Relaxed structures: Ti4Pd4Zn

Films of Ti4Pd4Zn with (001) faces were cut to different thicknesses. Each has the bulk's composition, and bare surfaces. Indices refer to the conventional cell of the ordered crystal (I4/mmm). The in-plane lattice was held at the bulk's, and all atoms relaxed.

Ti4Pd4Zn (I4/mmm), relaxed in PBEsol:
{"group": "I4/mmm", "cell": {"a": 8.397, "c": 3.813}, "sites": [["Pd", "8h", 0.1668, 0.1668, 0.5], ["Ti", "8i", 0, 0.3288, 0], ["Zn", "2a", 0, 0, 0]]}

The (001) surface of Ti4Pd4Zn (I4/mmm), 3.8 Å film, relaxed in r2SCAN:
18
Lattice="8.464 0 0 0 8.464 0 0 0 14.9066" pbc="T T F"
Zn 4.232 4.232 6.475
Pd 1.377 1.377 6.649
Pd 7.087 1.377 6.649
Ti 4.232 1.471 6.615
Ti 1.471 4.232 6.615
Ti 6.993 4.232 6.615
Ti 4.232 6.993 6.615
Pd 1.377 7.087 6.649
Pd 7.087 7.087 6.649
Ti 2.761 0 8.292
Ti 5.703 0 8.292
Ti 0 2.761 8.292
Pd 2.855 2.855 8.257
Pd 5.609 2.855 8.257
Pd 2.855 5.609 8.257
Pd 5.609 5.609 8.257
Ti 0 5.703 8.292
Zn 0 0 8.431

The (001) surface of Ti4Pd4Zn (I4/mmm), 3.8 Å film, relaxed in PBEsol:
18
Lattice="8.3969 0 0 0 8.3969 0 0 0 14.9066" pbc="T T F"
Zn 4.198 4.198 6.485
Pd 1.369 1.369 6.65
Pd 7.028 1.369 6.65
Ti 4.198 1.455 6.612
Ti 1.455 4.198 6.612
Ti 6.942 4.198 6.612
Ti 4.198 6.942 6.612
Pd 1.369 7.028 6.65
Pd 7.028 7.028 6.65
Ti 2.744 0 8.295
Ti 5.653 0 8.295
Ti 0 2.744 8.295
Pd 2.83 2.83 8.257
Pd 5.567 2.83 8.257
Pd 2.83 5.567 8.257
Pd 5.567 5.567 8.257
Ti 0 5.653 8.295
Zn 0 0 8.421

The (001) surface of Ti4Pd4Zn (I4/mmm), 5.7 Å film, relaxed in r2SCAN:
27
Lattice="8.464 0 0 0 8.464 0 0 0 16.8133" pbc="T T F"
Pd 1.425 1.425 6.569
Pd 7.039 1.425 6.569
Ti 4.232 1.455 6.557
Ti 1.455 4.232 6.557
Zn 4.232 4.232 6.632
Ti 7.009 4.232 6.557
Pd 1.425 7.039 6.569
Ti 4.232 7.009 6.557
Pd 7.039 7.039 6.569
Zn 0 0 8.407
Ti 2.746 0 8.407
Ti 5.718 0 8.407
Ti 0 2.746 8.407
Pd 2.844 2.844 8.407
Pd 5.62 2.844 8.407
Pd 2.844 5.62 8.407
Pd 5.62 5.62 8.407
Ti 0 5.718 8.407
Pd 1.425 1.425 10.244
Pd 7.039 1.425 10.244
Zn 4.232 4.232 10.181
Pd 1.425 7.039 10.244
Pd 7.039 7.039 10.244
Ti 4.232 1.455 10.256
Ti 1.455 4.232 10.256
Ti 7.009 4.232 10.256
Ti 4.232 7.009 10.256

The (001) surface of Ti4Pd4Zn (I4/mmm), 5.7 Å film, relaxed in PBEsol:
27
Lattice="8.3969 0 0 0 8.3969 0 0 0 16.8133" pbc="T T F"
Pd 1.414 1.414 6.578
Ti 4.198 1.445 6.554
Pd 6.983 1.414 6.578
Ti 1.445 4.198 6.554
Zn 4.198 4.198 6.644
Ti 6.952 4.198 6.554
Pd 1.414 6.983 6.578
Ti 4.198 6.952 6.554
Pd 6.983 6.983 6.578
Zn 0 0 8.407
Ti 2.728 0 8.407
Ti 5.669 0 8.407
Ti 0 2.728 8.407
Pd 2.817 2.817 8.407
Pd 5.58 2.817 8.407
Pd 2.817 5.58 8.407
Pd 5.58 5.58 8.407
Ti 0 5.669 8.407
Pd 1.414 1.414 10.235
Pd 6.983 1.414 10.235
Zn 4.198 4.198 10.17
Pd 1.414 6.983 10.235
Pd 6.983 6.983 10.235
Ti 4.198 1.445 10.26
Ti 1.445 4.198 10.26
Ti 6.952 4.198 10.26
Ti 4.198 6.952 10.26

The (001) surface of Ti4Pd4Zn (I4/mmm), 7.6 Å film, relaxed in r2SCAN:
36
Lattice="8.464 0 0 0 8.464 0 0 0 18.7199" pbc="T T F"
Ti 4.232 1.471 6.5
Ti 1.471 4.232 6.5
Ti 6.993 4.232 6.5
Ti 4.232 6.993 6.5
Pd 1.422 1.422 6.568
Pd 7.042 1.422 6.568
Pd 1.422 7.042 6.568
Pd 7.042 7.042 6.568
Zn 4.232 4.232 6.685
Ti 2.764 0 8.347
Ti 5.7 0 8.347
Ti 0 2.764 8.347
Ti 0 5.7 8.347
Pd 2.823 2.823 8.402
Pd 5.641 2.823 8.402
Pd 2.823 5.641 8.402
Pd 5.641 5.641 8.402
Zn 0 0 8.517
Zn 4.232 4.232 10.203
Pd 1.409 1.409 10.318
Pd 7.055 1.409 10.318
Pd 1.409 7.055 10.318
Pd 7.055 7.055 10.318
Ti 4.232 1.468 10.373
Ti 1.468 4.232 10.373
Ti 6.996 4.232 10.373
Ti 4.232 6.996 10.373
Zn 0 0 12.035
Ti 2.761 0 12.22
Ti 5.703 0 12.22
Ti 0 2.761 12.22
Pd 2.81 2.81 12.151
Pd 5.654 2.81 12.151
Ti 0 5.703 12.22
Pd 2.81 5.654 12.151
Pd 5.654 5.654 12.151

The (001) surface of Ti4Pd4Zn (I4/mmm), 7.6 Å film, relaxed in PBEsol:
36
Lattice="8.3969 0 0 0 8.3969 0 0 0 18.7199" pbc="T T F"
Ti 4.198 1.462 6.512
Ti 1.462 4.198 6.512
Ti 6.935 4.198 6.512
Ti 4.198 6.935 6.512
Pd 1.415 1.415 6.584
Pd 6.982 1.415 6.584
Pd 1.415 6.982 6.584
Pd 6.982 6.982 6.584
Zn 4.198 4.198 6.704
Ti 2.747 0 8.354
Ti 5.649 0 8.354
Ti 0 2.747 8.354
Pd 2.802 2.802 8.416
Pd 5.595 2.802 8.416
Ti 0 5.649 8.354
Pd 2.802 5.595 8.416
Pd 5.595 5.595 8.416
Zn 0 0 8.492
Zn 4.198 4.198 10.228
Pd 1.396 1.396 10.303
Pd 7.001 1.396 10.303
Pd 1.396 7.001 10.303
Pd 7.001 7.001 10.303
Ti 4.198 1.451 10.366
Ti 1.451 4.198 10.366
Ti 6.946 4.198 10.366
Ti 4.198 6.946 10.366
Zn 0 0 12.016
Pd 2.784 2.784 12.136
Pd 5.613 2.784 12.136
Pd 2.784 5.613 12.136
Pd 5.613 5.613 12.136
Ti 2.736 0 12.208
Ti 5.66 0 12.208
Ti 0 2.736 12.208
Ti 0 5.66 12.208
